Computed properties of Sn2MgS3 (P4/nmm)

This crystal was modelled from Sn2ZnO3 (P4/nmm; itself made from SnO by substitution) by replacing Zn by Mg, then replacing O by S.

How was it computed?
The geometry is from rev-vdW-DF2 (VASP, 520 eV cutoff) under symmetry constraints. Single-point runs followed with the hybrid HSE06@PBE (GPAW).

Computing times, on virtual CPUs of a shared server
Method | k-points | One run
rev-vdW-DF2 (VASP) | 6×6×2 | not given
revTPSS (VASP) | 6×6×2 | not given
HSE06@PBE (GPAW) | 3×3×1 | 2.2 min on 4 CPUs
One run is the wall time to compute the 12-atom cell from scratch, at fixed geometry with those k-points, plus any analysis of its bands, orbitals and charges, which differs between methods.

The cell's proportions changed by 36% as it relaxed. A machine-learned potential finds that this structure, once disturbed, distorts and gains at least 60 meV per atom. The formation energy's elemental references include the S8 molecule.

Where are the atoms?
{"space_group": "P4/nmm (No. 129, origin choice 1)", "abc_angstrom": [4.923, 4.923, 12.751], "angles": [90, 90, 90], "sites": [["S", "2a", 0, 0, 0], ["S", "4f", 0, 0, 0.3348], ["Mg", "2c", 0, 0.5, 0.0017], ["Sn", "2c", 0.5, 0, 0.2427], ["Sn", "2c", 0, 0.5, 0.4308]]}

What does the calculation predict?
Band gap (eV): rev-vdW-DF2 gives 0.51, HSE06@PBE gives 0.86
Formation energy (eV/atom): rev-vdW-DF2 gives −0.699
Volume per atom (Å³): rev-vdW-DF2 gives 25.75

In rev-vdW-DF2 the gap is indirect; the valence edge is mainly S p and Sn s; the conduction edge is mainly Sn p and S p.